Relaxed structures: Ga6TeSe3S2

Sheets with different numbers of (001) layers were taken from layered Ga6TeSe3S2, stacked as in the bulk. Indices refer to the conventional cell of the ordered crystal (Cm). Each sheet stands free in vacuum, and its atoms and in-plane lattice relaxed.

A sheet of Ga6TeSe3S2 (Cm), 1 layer, relaxed in PBE+D3(BJ):
12
Lattice="6.5166 0 0 -3.2583 5.6435 0 0 0 17.8931" pbc="T T F"
Te 0 0 6.448
Se 3.258 1.881 6.638
Se 0 3.762 6.638
Ga 2.24 0 7.84
Ga -1.12 1.94 7.84
Ga 2.138 3.704 7.84
Ga 2.226 0 10.286
Ga -1.113 1.928 10.286
Ga 2.145 3.716 10.286
S 3.258 1.881 11.319
S 0 3.762 11.319
Se 0 0 11.431

A sheet of Ga6TeSe3S2 (Cm), 2 layers, relaxed in PBE+D3(BJ):
24
Lattice="6.5191 0 0 -3.2596 5.6462 0 0 0 25.8456" pbc="T T F"
Te 6.518 0 6.451
Se 3.256 1.881 6.626
Se -0.004 3.766 6.626
Ga 2.244 0 7.835
Ga 5.393 1.946 7.831
Ga 2.133 3.7 7.831
Ga 2.229 0 10.28
Ga 5.4 1.934 10.274
Ga 2.14 3.712 10.274
S 3.259 1.886 11.311
S -0.001 3.76 11.311
Se 6.51 0 11.406
Te 2.231 0 14.453
Se -1.035 1.884 14.586
Se 2.224 3.762 14.586
Ga 4.489 0 15.803
Ga 1.095 1.955 15.801
Ga 4.355 3.691 15.801
Ga 4.466 0 18.248
Ga 1.105 1.939 18.246
Ga 4.365 3.707 18.246
S -1.034 1.883 19.289
S 2.225 3.763 19.289
Se 2.226 0 19.368

A sheet of Ga6TeSe3S2 (Cm), 3 layers, relaxed in PBE+D3(BJ):
36
Lattice="6.5206 0 0 -3.2603 5.6477 0 0 0 33.7981" pbc="T T F"
Te 6.519 0 6.458
Se 3.257 1.881 6.632
Se -0.003 3.766 6.632
Ga 2.245 0 7.841
Ga 5.394 1.947 7.837
Ga 2.134 3.701 7.837
Ga 2.23 0 10.286
Ga 5.401 1.935 10.28
Ga 2.141 3.713 10.28
S 3.26 1.886 11.316
S 0 3.761 11.316
Se 6.512 0 11.41
Te 2.231 0 14.455
Se -1.038 1.883 14.576
Se 2.222 3.765 14.576
Ga 4.492 0 15.798
Ga 1.091 1.96 15.792
Ga 4.352 3.688 15.792
Ga 4.47 0 18.242
Ga 1.101 1.944 18.234
Ga 4.362 3.704 18.234
Se 2.219 0 19.344
S -1.034 1.887 19.279
S 2.226 3.76 19.279
Te 4.452 0 22.402
Se 1.187 1.884 22.533
Se -2.073 3.764 22.533
Ga 0.192 0 23.749
Ga 3.317 1.956 23.747
Ga 0.057 3.691 23.747
Ga 0.169 0 26.194
Ga 3.328 1.94 26.193
Ga 0.067 3.707 26.193
S 1.188 1.883 27.235
S -2.072 3.764 27.235
Se 4.448 0 27.313
